Relaxed structures: TiGeSi2N4O2

A uniaxial stress strained TiGeSi2N4O2 along [010]. Positive strain is tensile. Indices refer to the conventional cell of the ordered crystal (P1). The atoms and the rest of the lattice relaxed, so that the only stress is the imposed one.

TiGeSi2N4O2 (P1), -1% uniaxial strain along [010], relaxed in PBE (VASP):
10
Lattice="-5.4555 -0.0013 0.0083 -2.5158 0.0278 4.9378 0.0768 5.1034 0.029" pbc="T T T"
Si -1.805 3.92 0.192
N -2.069 0.498 0.601
O -4.849 1.058 1.051
Si -0.903 1.373 1.59
N -1.302 3.052 1.602
N -6.513 0.703 3.203
Ti -6.997 3.991 3.282
O -3.222 3.763 3.928
N -5.807 3.236 4.574
Ge -6.045 1.431 4.84

TiGeSi2N4O2 (P1), +1% uniaxial strain along [010], relaxed in PBE (VASP):
10
Lattice="-5.5658 0.0015 -0.0071 -2.553 0.0248 4.8881 0.0759 5.0885 0.0246" pbc="T T T"
Si -1.845 3.908 0.174
N -2.119 0.5 0.594
O -4.971 1.064 0.998
Si -0.919 1.366 1.56
N -1.334 3.042 1.585
N -6.623 0.692 3.156
Ti -7.131 3.975 3.251
O -3.267 3.759 3.888
N -5.896 3.226 4.516
Ge -6.148 1.422 4.792

TiGeSi2N4O2 (P1), +2% uniaxial strain along [010], relaxed in PBE (VASP):
10
Lattice="-5.621 0.0035 -0.0153 -2.5713 0.0223 4.8639 0.0749 5.0804 0.0211" pbc="T T T"
Si -1.866 3.901 0.164
N -2.143 0.503 0.586
O -5.031 1.069 0.973
Si -0.927 1.363 1.545
N -1.351 3.037 1.577
N -6.681 0.687 3.132
Ti -7.199 3.967 3.236
O -3.288 3.751 3.869
N -5.94 3.221 4.488
Ge -6.2 1.418 4.767

TiGeSi2N4O2 (P1), +2% uniaxial strain along [010], other dimensions held, relaxed in PBE (VASP):
10
Lattice="-5.621 -0.0001 0.0002 -2.5847 0.0255 4.9139 0.0781 5.0957 0.0261" pbc="T T T"
Si -1.861 3.909 0.184
N -2.152 0.498 0.605
O -5.044 1.088 0.975
Si -0.934 1.367 1.563
N -1.37 3.041 1.605
N -6.677 0.682 3.171
Ti -7.204 3.977 3.285
O -3.279 3.775 3.951
N -5.94 3.225 4.53
Ge -6.216 1.421 4.817
